Relaxed structures: BeSiN2

In BeSiN2, every N atom was replaced by P or As. Each began in the structure of BeSiN2, and the atoms and the lattice relaxed within its symmetry.

BeSiP2 (Pna21), relaxed in PBEsol:
{"group": "Pna2_1", "cell": {"a": 6.2, "b": 7.172, "c": 5.928}, "sites": [["Be", "4a", 0.0855, 0.1244, 0.0015], ["P", "4a", 0.0787, 0.1163, 0.3665], ["P", "4a", 0.0867, 0.6339, 0.3833], ["Si", "4a", 0.0821, 0.6255, 0.0007]]}

BeSiP2 (Pna21), relaxed in r2SCAN:
{"group": "Pna2_1", "cell": {"a": 6.226, "b": 7.208, "c": 5.957}, "sites": [["Be", "4a", 0.0854, 0.1245, 0.0014], ["P", "4a", 0.0799, 0.118, 0.3681], ["P", "4a", 0.0856, 0.6323, 0.3817], ["Si", "4a", 0.0819, 0.6255, 0.0008]]}

BeSiP2 (Pna21), relaxed in HISS:
{"group": "Pna2_1", "cell": {"a": 6.2, "b": 7.174, "c": 5.925}, "sites": [["Be", "4a", 0.0855, 0.1245, 0.0013], ["P", "4a", 0.0802, 0.1184, 0.3686], ["P", "4a", 0.0853, 0.6319, 0.3814], ["Si", "4a", 0.0819, 0.6255, 0.0007]]}

BeSiAs2 (Pna21), relaxed in PBEsol:
{"group": "Pna2_1", "cell": {"a": 6.473, "b": 7.482, "c": 6.184}, "sites": [["As", "4a", 0.0777, 0.1145, 0.3649], ["As", "4a", 0.0878, 0.6356, 0.385], ["Be", "4a", 0.086, 0.1245, 0.0013], ["Si", "4a", 0.082, 0.6257, 0.0008]]}

BeSiAs2 (Pna21), relaxed in r2SCAN:
{"group": "Pna2_1", "cell": {"a": 6.495, "b": 7.514, "c": 6.209}, "sites": [["As", "4a", 0.0789, 0.1161, 0.3663], ["As", "4a", 0.0868, 0.634, 0.3835], ["Be", "4a", 0.0859, 0.1246, 0.0012], ["Si", "4a", 0.0818, 0.6256, 0.001]]}

BeSiAs2 (Pna21), relaxed in HISS:
{"group": "Pna2_1", "cell": {"a": 6.467, "b": 7.478, "c": 6.177}, "sites": [["As", "4a", 0.0793, 0.1167, 0.367], ["As", "4a", 0.0864, 0.6334, 0.383], ["Be", "4a", 0.0858, 0.1246, 0.0011], ["Si", "4a", 0.0817, 0.6256, 0.0009]]}
